Relaxed structures: YCuSnS3

Biaxial strain was applied to YCuSnS3 in the (001) plane. Positive strain is tensile. Indices refer to the conventional cell of the ordered crystal (P21/m). The atoms and the rest of the lattice relaxed, so that the only stress is the imposed one.

YCuSnS3 (P21/m), relaxed in r2SCAN:
{"group": "P2_1/m", "cell": {"a": 4.006, "b": 10.277, "c": 6.706, "beta": 106.35}, "sites": [["Cu", "2e", 0.4534, 0.75, 0.9479], ["S", "2e", 0.0671, 0.75, 0.1531], ["S", "4f", 0.3735, 0.5691, 0.731], ["Sn", "2e", 0.4085, 0.25, 0.4907], ["Y", "2a", 0, 0, 0]]}

YCuSnS3 (P21/m), -1.5% biaxial strain in the (001) plane, relaxed in HSE06:
{"group": "P2_1/m", "cell": {"a": 3.962, "b": 10.096, "c": 6.767, "beta": 105.9}, "sites": [["Cu", "2e", 0.4578, 0.75, 0.9509], ["S", "2e", 0.0695, 0.75, 0.1586], ["S", "4f", 0.3744, 0.5672, 0.7304], ["Sn", "2e", 0.3991, 0.25, 0.491], ["Y", "2a", 0, 0, 0]]}

YCuSnS3 (P21/m), -1.5% biaxial strain in the (001) plane, relaxed in PBEsol:
{"group": "P2_1/m", "cell": {"a": 3.825, "b": 9.934, "c": 6.683, "beta": 106.35}, "sites": [["Cu", "2e", 0.4603, 0.75, 0.942], ["S", "2e", 0.0739, 0.75, 0.1572], ["S", "4f", 0.3604, 0.5683, 0.7192], ["Sn", "2e", 0.3311, 0.25, 0.4904], ["Y", "2a", 0, 0, 0]]}

YCuSnS3 (P21/m), -1.5% biaxial strain in the (001) plane, relaxed in r2SCAN:
{"group": "P2_1/m", "cell": {"a": 3.945, "b": 10.122, "c": 6.775, "beta": 106.0}, "sites": [["Cu", "2e", 0.4576, 0.75, 0.9478], ["S", "2e", 0.0692, 0.75, 0.1543], ["S", "4f", 0.3717, 0.5686, 0.7294], ["Sn", "2e", 0.4002, 0.25, 0.4918], ["Y", "2a", 0, 0, 0]]}

YCuSnS3 (P21/m), +1.5% biaxial strain in the (001) plane, relaxed in HSE06:
{"group": "P2_1/m", "cell": {"a": 4.082, "b": 10.404, "c": 6.642, "beta": 106.59}, "sites": [["Cu", "2e", 0.4484, 0.75, 0.9515], ["S", "2e", 0.0655, 0.75, 0.1568], ["S", "4f", 0.3782, 0.5684, 0.7343], ["Sn", "2e", 0.4166, 0.25, 0.4884], ["Y", "2a", 0, 0, 0]]}

YCuSnS3 (P21/m), +1.5% biaxial strain in the (001) plane, relaxed in PBEsol:
{"group": "P2_1/m", "cell": {"a": 3.941, "b": 10.237, "c": 6.555, "beta": 106.97}, "sites": [["Cu", "2e", 0.4517, 0.75, 0.942], ["S", "2e", 0.0674, 0.75, 0.1531], ["S", "4f", 0.3647, 0.5688, 0.723], ["Sn", "2e", 0.3673, 0.25, 0.4894], ["Y", "2a", 0, 0, 0]]}

YCuSnS3 (P21/m), +1.5% biaxial strain in the (001) plane, relaxed in r2SCAN:
{"group": "P2_1/m", "cell": {"a": 4.066, "b": 10.431, "c": 6.635, "beta": 106.72}, "sites": [["Cu", "2e", 0.4468, 0.75, 0.947], ["S", "2e", 0.0648, 0.75, 0.152], ["S", "4f", 0.3751, 0.5695, 0.7325], ["Sn", "2e", 0.4156, 0.25, 0.4897], ["Y", "2a", 0, 0, 0]]}

YCuSnS3 (P21/m), +3% biaxial strain in the (001) plane, relaxed in HSE06:
{"group": "P2_1/m", "cell": {"a": 4.143, "b": 10.557, "c": 6.577, "beta": 106.95}, "sites": [["Cu", "2e", 0.4404, 0.75, 0.9505], ["S", "2e", 0.0633, 0.75, 0.1561], ["S", "4f", 0.3801, 0.569, 0.7361], ["Sn", "2e", 0.4237, 0.25, 0.4872], ["Y", "2a", 0, 0, 0]]}

YCuSnS3 (P21/m), +3% biaxial strain in the (001) plane, relaxed in PBEsol:
{"group": "P2_1/m", "cell": {"a": 4.0, "b": 10.388, "c": 6.486, "beta": 107.3}, "sites": [["Cu", "2e", 0.4454, 0.75, 0.9412], ["S", "2e", 0.0638, 0.75, 0.1512], ["S", "4f", 0.3668, 0.5691, 0.7247], ["Sn", "2e", 0.38, 0.25, 0.4887], ["Y", "2a", 0, 0, 0]]}

YCuSnS3 (P21/m), +3% biaxial strain in the (001) plane, relaxed in r2SCAN:
{"group": "P2_1/m", "cell": {"a": 4.126, "b": 10.585, "c": 6.56, "beta": 107.1}, "sites": [["Cu", "2e", 0.4351, 0.75, 0.9438], ["S", "2e", 0.0622, 0.75, 0.1511], ["S", "4f", 0.3767, 0.5699, 0.7337], ["Sn", "2e", 0.4214, 0.25, 0.4887], ["Y", "2a", 0, 0, 0]]}

YCuSnS3 (P21/m), +3% biaxial strain in the (001) plane, other dimensions held, relaxed in HSE06:
{"group": "P2_1/m", "cell": {"a": 4.143, "b": 10.557, "c": 6.723, "beta": 106.71}, "sites": [["Cu", "2e", 0.4502, 0.75, 0.9573], ["S", "2e", 0.0667, 0.75, 0.1573], ["S", "4f", 0.382, 0.5703, 0.7416], ["Sn", "2e", 0.4334, 0.25, 0.4845], ["Y", "2a", 0, 0, 0]]}

YCuSnS3 (P21/m), +3% biaxial strain in the (001) plane, other dimensions held, relaxed in PBEsol:
{"group": "P2_1/m", "cell": {"a": 4.0, "b": 10.388, "c": 6.636, "beta": 107.12}, "sites": [["Cu", "2e", 0.4523, 0.75, 0.9468], ["S", "2e", 0.0669, 0.75, 0.1516], ["S", "4f", 0.3683, 0.5704, 0.7303], ["Sn", "2e", 0.3929, 0.25, 0.4866], ["Y", "2a", 0, 0, 0]]}

YCuSnS3 (P21/m), +3% biaxial strain in the (001) plane, other dimensions held, relaxed in r2SCAN:
{"group": "P2_1/m", "cell": {"a": 4.126, "b": 10.585, "c": 6.723, "beta": 106.83}, "sites": [["Cu", "2e", 0.4472, 0.75, 0.952], ["S", "2e", 0.0658, 0.75, 0.1521], ["S", "4f", 0.3788, 0.5714, 0.7398], ["Sn", "2e", 0.432, 0.25, 0.486], ["Y", "2a", 0, 0, 0]]}
